Relaxed structures: CoAlCl6

Sheets with different numbers of (001) layers were taken from layered CoAlCl6, stacked as in the bulk. Indices refer to the conventional cell of the ordered crystal (C2). Each sheet stands free in vacuum, and its atoms and in-plane lattice relaxed.

CoAlCl6 (C2), relaxed in rVV10:
{"group": "C2", "cell": {"a": 5.895, "b": 10.193, "c": 6.01, "beta": 108.28}, "sites": [["Al", "2a", 0, 0.3333, 0], ["Cl", "4c", 0.2164, 0.1631, 0.2318], ["Cl", "4c", 0.2437, 0.9906, 0.7714], ["Cl", "4c", 0.2452, 0.8461, 0.2294], ["Co", "2a", 0, 0.9999, 0]]}

A sheet of CoAlCl6 (C2), 1 layer, relaxed in r2SCAN+rVV10:
8
Lattice="5.8271 -0.0046 0 -2.9096 5.0488 0 0 0 15.6468" pbc="T T F"
Cl 3.992 0.097 6.527
Cl 1.007 1.539 6.527
Cl 3.748 3.403 6.527
Co 0.001 0 7.823
Al 2.915 1.68 7.823
Cl 1.837 0.099 9.12
Cl 4.824 1.536 9.12
Cl 2.086 3.404 9.12

A sheet of CoAlCl6 (C2), 1 layer, relaxed in rVV10:
8
Lattice="5.8939 -0.0047 0 -2.9429 5.1066 0 0 0 15.6468" pbc="T T F"
Cl 4.033 0.1 6.508
Cl 1.022 1.56 6.508
Cl 3.792 3.437 6.508
Co 0.001 0 7.823
Al 2.949 1.699 7.823
Cl 1.863 0.102 9.138
Cl 4.875 1.557 9.138
Cl 2.109 3.438 9.138

A sheet of CoAlCl6 (C2), 2 layers, relaxed in r2SCAN+rVV10:
16
Lattice="5.8244 -0.0033 0 -2.9071 5.0471 0 0 0 21.3512" pbc="T T F"
Cl 3.988 0.096 6.503
Cl 1.004 1.536 6.505
Cl 3.747 3.399 6.504
Al 2.913 1.677 7.801
Co 2.915 5.039 7.8
Cl 1.836 0.09 9.095
Cl 4.819 1.532 9.103
Cl 2.079 3.4 9.092
Cl 0.154 3.54 12.248
Cl 2.823 1.798 12.256
Cl -2.832 4.984 12.26
Al 1.986 0.073 13.55
Co 1.989 3.438 13.551
Cl 1.156 1.798 14.846
Cl -1.999 3.539 14.847
Cl 0.985 4.977 14.848

A sheet of CoAlCl6 (C2), 2 layers, relaxed in rVV10:
16
Lattice="5.8905 -0.0026 0 -2.9395 5.1047 0 0 0 21.3512" pbc="T T F"
Cl 4.025 0.093 6.495
Cl 1.016 1.551 6.497
Cl 3.787 3.428 6.496
Al 2.942 1.69 7.811
Co 2.945 5.091 7.81
Cl 1.859 0.084 9.121
Cl 4.867 1.548 9.133
Cl 2.095 3.428 9.117
Cl 2.864 1.82 12.23
Cl 0.155 3.588 12.219
Cl -2.857 5.053 12.234
Al 2.011 0.081 13.54
Co 2.016 3.484 13.541
Cl 1.172 1.82 14.854
Cl -2.013 3.587 14.855
Cl 0.996 5.043 14.856

A sheet of CoAlCl6 (C2), 3 layers, relaxed in r2SCAN+rVV10:
24
Lattice="5.8231 -0.0028 0 -2.906 5.0461 0 0 0 27.0557" pbc="T T F"
Cl 3.982 0.088 6.494
Cl 0.999 1.528 6.496
Cl 3.742 3.391 6.495
Al 2.908 1.669 7.792
Co 2.911 5.031 7.791
Cl 1.831 0.083 9.086
Cl 4.814 1.525 9.094
Cl 2.073 3.392 9.083
Cl 2.823 1.794 12.234
Cl 0.153 3.537 12.225
Cl -2.833 4.98 12.238
Al 1.984 0.07 13.528
Co 1.987 3.434 13.528
Cl 1.149 1.794 14.818
Cl -1.998 3.53 14.822
Cl 0.982 4.972 14.831
Cl 1.897 0.196 17.969
Cl -0.772 1.938 17.961
Cl 2.066 3.379 17.973
Co 1.063 1.836 19.264
Al -1.848 3.518 19.264
Cl 0.229 0.196 20.56
Cl 2.899 1.934 20.56
Cl 0.059 3.375 20.561

A sheet of CoAlCl6 (C2), 3 layers, relaxed in rVV10:
24
Lattice="5.8894 -0.0019 0 -2.9383 5.1041 0 0 0 27.0557" pbc="T T F"
Cl 4.019 0.086 6.49
Cl 1.011 1.543 6.492
Cl 3.782 3.42 6.491
Al 2.937 1.683 7.806
Co 2.941 5.083 7.805
Cl 1.854 0.076 9.116
Cl 4.861 1.541 9.128
Cl 2.09 3.42 9.112
Cl 2.86 1.811 12.218
Cl 0.15 3.58 12.206
Cl -2.862 5.043 12.223
Al 2.006 0.071 13.528
Co 2.01 3.474 13.528
Cl 1.159 1.81 14.833
Cl -2.014 3.568 14.837
Cl 0.991 5.033 14.85
Cl 1.927 0.201 17.94
Cl -0.782 1.968 17.928
Cl 2.096 3.431 17.944
Al -1.865 3.565 19.25
Co 1.079 1.864 19.25
Cl 0.234 0.201 20.564
Cl 2.941 1.964 20.565
Cl 0.059 3.423 20.566
